Relaxed structures: TiPt2CuAl2

One point defect at a time was put into TiPt2CuAl2: Al vacancy (next to 2 Al, 2 Cu, 4 Pt and 2 Ti); Ti-on-Pt antisite (13-fold site). The perfect cell has 36 atoms. Its lattice was held, and the atoms relaxed.

A neutral Al vacancy (next to 2 Al, 2 Cu, 4 Pt and 2 Ti) in TiPt2CuAl2 (P2/m), 36-atom cell, relaxed in r2SCAN:
35
Lattice="0 7.9476 0 -7.4766 0 -3.6271 -0.8419 0 8.6866" pbc="T T T"
Pt -5.16 7.94 -2.179
Al -3.741 2.033 -1.797
Al -3.637 5.937 -1.757
Pt -6.403 2.629 -1.625
Pt -6.159 5.309 -1.59
Pt -7.553 7.932 -1.003
Ti -0.023 6.603 0.139
Cu -2.644 1.976 0.255
Al -3.987 4.004 0.32
Al -1.251 3.971 0.277
Ti -5.265 1.363 0.478
Cu -2.582 5.981 0.481
Ti -5.265 6.693 0.478
Al -6.543 4.004 0.635
Cu -7.886 1.976 0.7
Pt -2.978 7.932 1.958
Al -1.527 1.986 2.291
Pt -4.371 5.309 2.545
Pt -4.127 2.629 2.58
Al -6.893 5.937 2.712
Al -6.789 2.033 2.752
Pt -5.37 7.94 3.134
Cu -0.471 5.981 4.101
Al -1.802 3.971 4.305
Ti -3.03 6.603 4.443
Ti -3.059 1.291 4.614
Cu -5.686 1.973 4.821
Al -7.103 3.965 4.768
Cu -5.686 5.967 4.821
Al -4.27 3.965 4.873
Ti -8.313 1.291 5.028
Pt -0.801 0.005 5.942
Pt -1.948 2.645 6.634
Pt -1.948 5.333 6.634
Pt -3.095 0.005 7.326

A neutral Al vacancy (next to 2 Al, 2 Cu, 4 Pt and 2 Ti) in TiPt2CuAl2 (P2/m), 36-atom cell, relaxed in PBEsol:
35
Lattice="0 7.9087 0 -7.4513 0 -3.6234 -0.8217 0 8.6422" pbc="T T T"
Pt -5.139 7.898 -2.179
Al -3.733 2.047 -1.789
Al -3.649 5.876 -1.746
Pt -6.374 2.613 -1.632
Pt -6.221 5.293 -1.614
Pt -7.513 7.891 -1.009
Ti -0.019 6.597 0.097
Cu -2.621 1.964 0.245
Al -3.965 3.98 0.308
Al -1.212 3.968 0.361
Ti -5.241 1.327 0.465
Cu -2.561 5.957 0.457
Ti -5.241 6.64 0.465
Al -6.518 3.98 0.622
Pt -2.97 7.891 1.939
Al -1.516 1.966 2.277
Pt -4.262 5.293 2.544
Pt -4.109 2.613 2.562
Al -6.75 2.047 2.72
Al -6.834 5.876 2.676
Pt -5.344 7.898 3.109
Cu -0.47 5.957 4.097
Al -1.819 3.968 4.193
Cu -0.41 1.964 4.308
Ti -3.013 6.597 4.457
Ti -3.032 1.284 4.592
Al -7.058 3.946 4.707
Cu -5.652 1.951 4.786
Cu -5.652 5.943 4.786
Al -4.247 3.946 4.865
Pt -0.778 0 5.927
Pt -1.927 2.639 6.598
Pt -1.927 5.305 6.598
Pt -3.075 0 7.269
Ti -0.822 1.284 8.604

A neutral Ti-on-Pt antisite (13-fold site) in TiPt2CuAl2 (P2/m), 36-atom cell, relaxed in r2SCAN:
36
Lattice="0 7.9476 0 -7.4766 0 -3.6271 -0.8419 0 8.6866" pbc="T T T"
Ti -7.412 1.294 -3.472
Pt -5.179 0.112 -2.165
Al -3.768 5.907 -1.805
Ti -6.371 2.964 -1.575
Pt -6.371 5.389 -1.575
Pt -7.563 0.112 -0.985
Cu -2.633 1.866 0.239
Al -4.033 3.902 0.15
Cu -2.633 5.895 0.239
Ti -5.33 1.294 0.323
Al -1.232 3.902 0.327
Ti -5.202 6.623 0.516
Cu -7.868 2.057 0.687
Cu -7.811 5.95 0.665
Al -6.358 3.972 1.097
Pt -2.966 7.897 1.925
Al -1.652 2.059 2.33
Al -1.497 5.907 2.283
Pt -4.274 2.597 2.49
Pt -4.123 5.277 2.533
Al -6.792 1.855 2.769
Al -6.792 6.025 2.769
Pt -5.284 7.928 3.271
Al -1.784 3.989 4.338
Al -7.226 3.972 4.44
Ti -3.053 1.297 4.582
Ti -3.053 6.587 4.582
Al -4.323 3.989 4.826
Cu -5.716 2.057 4.851
Cu -5.773 5.95 4.872
Pt -0.823 7.928 5.893
Pt -1.984 5.277 6.632
Pt -1.833 2.597 6.674
Al -4.455 2.059 6.834
Pt -3.141 7.897 7.239
Ti -0.905 6.623 8.648

A neutral Ti-on-Pt antisite (13-fold site) in TiPt2CuAl2 (P2/m), 36-atom cell, relaxed in PBEsol:
36
Lattice="0 7.9087 0 -7.4513 0 -3.6234 -0.8217 0 8.6422" pbc="T T T"
Ti -7.39 1.288 -3.482
Pt -5.164 0.096 -2.171
Al -3.749 5.853 -1.807
Ti -6.346 2.916 -1.579
Pt -6.346 5.349 -1.579
Pt -7.528 0.096 -0.987
Ti -0.056 6.611 -0.024
Al -4.014 3.885 0.139
Cu -2.621 1.855 0.233
Cu -2.621 5.876 0.233
Ti -5.303 1.288 0.324
Al -1.227 3.885 0.326
Ti -5.186 6.611 0.489
Cu -7.782 5.933 0.648
Cu -7.832 2.037 0.67
Al -6.341 3.961 1.047
Pt -2.946 7.857 1.908
Al -1.633 2.058 2.316
Al -1.493 5.853 2.272
Pt -4.235 2.583 2.474
Pt -4.119 5.259 2.501
Al -6.757 1.867 2.742
Al -6.757 5.99 2.742
Pt -5.249 7.895 3.242
Al -1.765 3.97 4.323
Al -7.174 3.961 4.437
Ti -3.032 1.28 4.554
Ti -3.032 6.561 4.554
Cu -5.682 2.037 4.814
Al -4.298 3.97 4.785
Cu -5.733 5.933 4.835
Pt -0.814 7.895 5.866
Pt -1.828 2.583 6.633
Pt -1.944 5.259 6.607
Al -4.431 2.058 6.791
Pt -3.117 7.857 7.199
